Computed properties of Rb2KNaS6 (Cm)

Rb2KNaS6 was built from RbKS3 (Cmc21; itself made from K2S3 by substitution) by replacing 50% of the K by Na in an ordered pattern.

The geometry is from PBEsol (VASP, 450 eV cutoff) under symmetry constraints. Single-point runs followed with G0W0@PBE (VASP). Values from the machine-learned potential MACE-MPA-0+D3(BJ) follow a separate relaxation.

Computing times, on virtual CPUs of a shared Intel Xeon server
Method | k-points | One run
PBEsol (VASP) | 4×4×4 | not given
revTPSS (VASP) | 4×4×4 | not given
HSE06@PBE (GPAW) | 3×3×2 | 94 s on 2 CPUs
G0W0@PBE (VASP) | 2×2×2 | not given
MACE-MPA-0+D3(BJ) | n/a | under 1 s on 1 CPU
One run is the wall time to compute the 10-atom cell from scratch, at fixed geometry with those k-points, plus any analysis of its bands, orbitals and charges, which differs between methods.

The G0W0@PBE gap is rough, as its k-mesh is coarse. The formation energy's elemental references include the S8 molecule.

The crystal is monoclinic (Cm). Its primitive cell in fractional coordinates:
a, b, c = 6.07, 6.07, 7.422 Å; α, β, γ = 90.09°, 89.91°, 106.11°
S 0.0535 0.4049 0.5024
S 0.9442 0.6067 0.9892
S 0.5951 0.9465 0.5024
S 0.3933 0.0558 0.9892
S 0.21 0.79 0.1542
S 0.7971 0.2029 0.6687
Na 0.1073 0.8927 0.6309
K 0.8985 0.1015 0.1211
Rb 0.5628 0.4372 0.332
Rb 0.4381 0.5619 0.8286

Property | Method and value
Band gap (eV) | PBEsol gives 1.30, G0W0@PBE gives 2.99
Formation energy (eV/atom) | PBEsol gives −0.787, MACE-MPA-0+D3(BJ) gives −0.907
Volume per atom (Å³) | PBEsol gives 26.27, MACE-MPA-0+D3(BJ) gives 27.22
Mean static permittivity | PBEsol gives 9.7
Bulk modulus (GPa) | PBEsol gives 19, MACE-MPA-0+D3(BJ) gives 21
Harmonic-mean electron mass (m_e) | PBEsol gives 0.602

In PBEsol the gap is indirect; the valence edge is mainly S p; the conduction edge is mainly S p and S s.

At 0 K, PBEsol finds no imaginary vibration at the zone centre, though MACE-MPA-0+D3(BJ) finds a vibration that is very soft or unstable.